Tetragonal Pt3CuAl2 from first principles

Pt3CuAl2 was built from Rh3CuAl2 (P4/mmm) by replacing Rh by Pt.

We optimised the atoms and lattice with plane-wave r2SCAN, keeping the symmetry. For comparison we relaxed it with the hybrid HSE06.

Computing times, on virtual CPUs of a shared AMD EPYC server
Method | k-points | One run
r2SCAN | 13×13×4 | 45 s on 1 CPU
r2SCAN (second run) | 13×13×4 | 31 s on 1 CPU
HSE06 | 11×11×3 | 33 s on 4 CPUs
HSEsol+SOC | 11×11×3 | 2 min on 12 CPUs
One run is the wall time to compute the 6-atom cell from scratch, at fixed geometry with those k-points, plus any analysis of its bands, orbitals and charges, which differs between methods.

The plasma energy is the unscreened one, from the bands' slopes on the Fermi surface, which was sampled on a fine grid of its own, and not on the k-mesh. It is not the plasmon's energy, which is shifted by transitions between bands. Among metals that have been measured, Drude fits to optical data mostly come within 10% of such values for simple and noble metals. They are up to about 40% lower for transition metals and their compounds, and lower still for strongly correlated ones. The mean over directions is a root mean square, and can be far from the value in any one direction: here the values in the basal plane and along c differ by a factor of up to 1.7. Spin-orbit coupling can matter with Pt: in tests on metals with 5d elements, it lowered the plasma energy by 5% typically and 17% at most. The product ρλ of resistivity and mean free path follows from the Fermi surface alone, which was sampled on a fine grid of its own, and not on the k-mesh. It assumes one mean free path λ for all electrons, and gives neither ρ nor λ by itself. The smaller it is, the less resistivity a thin film's or wire's surfaces add. As a guide to real films it is rough: among metals that have been measured, fits to resistivity against thickness match it for some, and are larger for most, at times tenfold. The mean over directions is a harmonic one, and can be far from the value in any one direction: here the values in the basal plane and along c differ by a factor of up to 3.2. Spin-orbit coupling can matter with Pt: in tests on W and Pt, it raised ρλ by 10 to 25%. HSE06 tends to make a metal's bands too wide and its moments too large, so a GGA is often nearer to measurement.

Method | Formation energy (eV/atom) | Volume per atom (Å³) | Drude plasma energy (mean over directions), in eV | Resistivity times mean free path, ρλ (mean over directions), in 10⁻¹⁶ Ω m²
r2SCAN | −0.821 | 14.00 | 6.79 | 10.55
HSE06 | −0.929 | 14.00 | n/a | n/a

It has no band gap in r2SCAN. It has none in HSE06 or HSEsol+SOC either.

At 0 K, PBEsol in a DFT program finds it unstable against strain, though HSE06 finds no imaginary vibration at the zone centre.

Tetragonal, P4/mmm (No. 123), with a = 3.152 Å, c = 8.457 Å
Al 2h (1/2, 1/2, 0.177)
Cu 1d (1/2, 1/2, 1/2)
Pt 1a (0, 0, 0), 2g (0, 0, 0.333)